Relaxed structures: HfNb7N8

In HfNb7N8, every Nb atom was replaced by Ta or W. Each began in the structure of HfNb7N8, and the atoms and the lattice relaxed within its symmetry.

HfTa7N8 (Cmmm), unstable to distortion according to a learned potential, relaxed in r2SCAN (VASP):
{"group": "Cmmm", "cell": {"a": 6.249, "b": 17.789, "c": 3.109}, "sites": [["Hf", "2d", 0, 0, 0.5], ["N", "4e", 0.25, 0.25, 0], ["N", "4g", 0.2492, 0, 0], ["N", "4j", 0, 0.1196, 0.5], ["N", "4j", 0, 0.3702, 0.5], ["Ta", "2c", 0, 0.5, 0.5], ["Ta", "4j", 0, 0.2406, 0.5], ["Ta", "8p", 0.2484, 0.1261, 0]]}

HfTa7N8 (Cmmm), unstable to distortion according to a learned potential, relaxed in PBEsol (VASP):
{"group": "Cmmm", "cell": {"a": 6.217, "b": 17.596, "c": 3.099}, "sites": [["Hf", "2d", 0, 0, 0.5], ["N", "4e", 0.25, 0.25, 0], ["N", "4g", 0.2488, 0.5, 0], ["N", "4j", 0, 0.1241, 0.5], ["N", "4j", 0, 0.3734, 0.5], ["Ta", "2c", 0, 0.5, 0.5], ["Ta", "4j", 0, 0.2469, 0.5], ["Ta", "8p", 0.2493, 0.3744, 0]]}

HfW7N8 (Cmmm), unstable to distortion according to a learned potential, relaxed in PBEsol (VASP):
{"group": "Cmmm", "cell": {"a": 6.566, "b": 17.581, "c": 2.861}, "sites": [["Hf", "2d", 0, 0, 0.5], ["N", "4e", 0.25, 0.25, 0], ["N", "4g", 0.2464, 0.5, 0], ["N", "4j", 0, 0.117, 0.5], ["N", "4j", 0, 0.3707, 0.5], ["W", "2c", 0, 0.5, 0.5], ["W", "4j", 0, 0.2283, 0.5], ["W", "8p", 0.2433, 0.3727, 0]]}

HfW7N8 (Cmmm), held on the lattice of HfNb7N8, relaxed in r2SCAN (VASP):
{"group": "Cmmm", "cell": {"a": 6.249, "b": 17.826, "c": 3.119}, "sites": [["Hf", "2d", 0, 0, 0.5], ["N", "4e", 0.25, 0.25, 0], ["N", "4g", 0.249, 0.5, 0], ["N", "4j", 0, 0.1146, 0.5], ["N", "4j", 0, 0.3724, 0.5], ["W", "2c", 0, 0.5, 0.5], ["W", "4j", 0, 0.2234, 0.5], ["W", "8p", 0.2352, 0.372, 0]]}

HfW7N8 (Cmmm), held on the lattice of HfNb7N8, relaxed in PBEsol (VASP):
{"group": "Cmmm", "cell": {"a": 6.211, "b": 17.63, "c": 3.1}, "sites": [["Hf", "2d", 0, 0, 0.5], ["N", "4e", 0.25, 0.25, 0], ["N", "4g", 0.2474, 0.5, 0], ["N", "4j", 0, 0.1165, 0.5], ["N", "4j", 0, 0.3713, 0.5], ["W", "2c", 0, 0.5, 0.5], ["W", "4j", 0, 0.2269, 0.5], ["W", "8p", 0.2369, 0.3727, 0]]}
